Relaxed structures: SrBi2Ta2O9

In SrBi2Ta2O9 at 4 GPa, every Bi atom was replaced by Y, In or Sb. Each began in the structure of SrBi2Ta2O9, and the atoms and the lattice relaxed at 4 GPa within its symmetry.

SrY2Ta2O9 (I4/mmm), at 4 GPa, relaxed in r2SCAN (VASP):
{"group": "I4/mmm", "cell": {"a": 3.893, "c": 24.144}, "sites": [["O", "2b", 0, 0, 0.5], ["O", "4d", 0, 0.5, 0.25], ["O", "4e", 0, 0, 0.3351], ["O", "8g", 0, 0.5, 0.0789], ["Sr", "2a", 0, 0, 0], ["Ta", "4e", 0, 0, 0.4122], ["Y", "4e", 0, 0, 0.2066]]}

SrY2Ta2O9 (I4/mmm), at 4 GPa, relaxed in PBEsol (VASP):
{"group": "I4/mmm", "cell": {"a": 3.887, "c": 23.869}, "sites": [["O", "2b", 0, 0, 0.5], ["O", "4d", 0, 0.5, 0.25], ["O", "4e", 0, 0, 0.3337], ["O", "8g", 0, 0.5, 0.0792], ["Sr", "2a", 0, 0, 0], ["Ta", "4e", 0, 0, 0.4118], ["Y", "4e", 0, 0, 0.207]]}

SrIn2Ta2O9 (I4/mmm), at 4 GPa, relaxed in r2SCAN (VASP):
{"group": "I4/mmm", "cell": {"a": 3.935, "c": 23.004}, "sites": [["In", "4e", 0, 0, 0.2153], ["O", "2b", 0, 0, 0.5], ["O", "4d", 0, 0.5, 0.25], ["O", "4e", 0, 0, 0.3282], ["O", "8g", 0, 0.5, 0.0818], ["Sr", "2a", 0, 0, 0], ["Ta", "4e", 0, 0, 0.4091]]}

SrIn2Ta2O9 (I4/mmm), at 4 GPa, relaxed in PBEsol (VASP):
{"group": "I4/mmm", "cell": {"a": 3.933, "c": 22.816}, "sites": [["In", "4e", 0, 0, 0.2151], ["O", "2b", 0, 0, 0.5], ["O", "4d", 0, 0.5, 0.25], ["O", "4e", 0, 0, 0.3273], ["O", "8g", 0, 0.5, 0.0818], ["Sr", "2a", 0, 0, 0], ["Ta", "4e", 0, 0, 0.409]]}

SrSb2Ta2O9 (I4/mmm), at 4 GPa, relaxed in r2SCAN (VASP):
{"group": "I4/mmm", "cell": {"a": 3.872, "c": 23.548}, "sites": [["O", "2b", 0, 0, 0.5], ["O", "4d", 0, 0.5, 0.25], ["O", "4e", 0, 0, 0.33], ["O", "8g", 0, 0.5, 0.0802], ["Sb", "4e", 0, 0, 0.2036], ["Sr", "2a", 0, 0, 0], ["Ta", "4e", 0, 0, 0.4099]]}

SrSb2Ta2O9 (I4/mmm), at 4 GPa, relaxed in PBEsol (VASP):
{"group": "I4/mmm", "cell": {"a": 3.871, "c": 23.284}, "sites": [["O", "2b", 0, 0, 0.5], ["O", "4d", 0, 0.5, 0.25], ["O", "4e", 0, 0, 0.3288], ["O", "8g", 0, 0.5, 0.0804], ["Sb", "4e", 0, 0, 0.2032], ["Sr", "2a", 0, 0, 0], ["Ta", "4e", 0, 0, 0.4097]]}
